Relaxed structures: ZrTiSi4

Films of ZrTiSi4 with (010) faces were cut to different thicknesses. Each has the bulk's composition, and bare surfaces. Indices refer to the conventional cell of the ordered crystal (Amm2). The in-plane lattice was held at the bulk's, and all atoms relaxed.

The (010) surface of ZrTiSi4 (Amm2), 3.6 Å film, relaxed in PBE (VASP):
12
Lattice="14.2428 0 0 0 3.6264 0 0 0 14.8113" pbc="T T F"
Si 13.787 0 4.988
Si 0.97 1.813 5.323
Si 10.096 1.813 6.342
Ti 12.682 1.813 6.404
Zr 1.215 0 7.276
Si 3.979 0 7.349
Zr 8.336 0 7.535
Si 11.1 0 7.463
Ti 5.561 1.813 8.407
Si 2.975 1.813 8.47
Si 8.091 1.813 9.489
Si 6.665 0 9.823

The (010) surface of ZrTiSi4 (Amm2), 5.4 Å film, relaxed in PBE (VASP):
18
Lattice="14.2428 0 0 0 3.6264 0 0 0 16.6225" pbc="T T F"
Si 13.155 0 6.341
Si 0.451 1.813 6.446
Zr 8.63 0 6.501
Si 3.886 0 6.581
Ti 5.769 1.813 6.636
Si 10.756 1.813 6.568
Zr 1.519 0 8.311
Si 6.245 0 8.311
Si 10.736 0 8.311
Si 3.712 1.813 8.311
Si 7.939 1.813 8.311
Ti 12.742 1.813 8.311
Si 3.886 0 10.042
Ti 5.769 1.813 9.987
Zr 8.63 0 10.122
Si 10.756 1.813 10.054
Si 0.451 1.813 10.177
Si 13.155 0 10.281

The (010) surface of ZrTiSi4 (Amm2), 7.2 Å film, relaxed in PBE (VASP):
24
Lattice="14.2428 0 0 0 3.6264 0 0 0 18.4338" pbc="T T F"
Si 0.322 1.813 6.216
Si 13.047 0 6.423
Si 3.843 0 6.493
Zr 8.72 0 6.607
Ti 5.757 1.813 6.63
Si 10.858 1.813 6.688
Zr 1.413 0 8.12
Si 3.641 1.813 8.144
Si 6.308 0 8.272
Si 10.801 0 8.418
Si 7.946 1.813 8.37
Ti 12.8 1.813 8.47
Si 3.679 0 10.016
Ti 5.679 1.813 9.964
Si 0.825 1.813 10.064
Si 13.429 0 10.162
Zr 8.534 0 10.313
Si 10.762 1.813 10.29
Si 3.736 1.813 11.746
Zr 1.599 0 11.826
Ti 12.878 1.813 11.804
Si 10.965 0 11.941
Si 5.926 0 12.011
Si 7.444 1.813 12.218
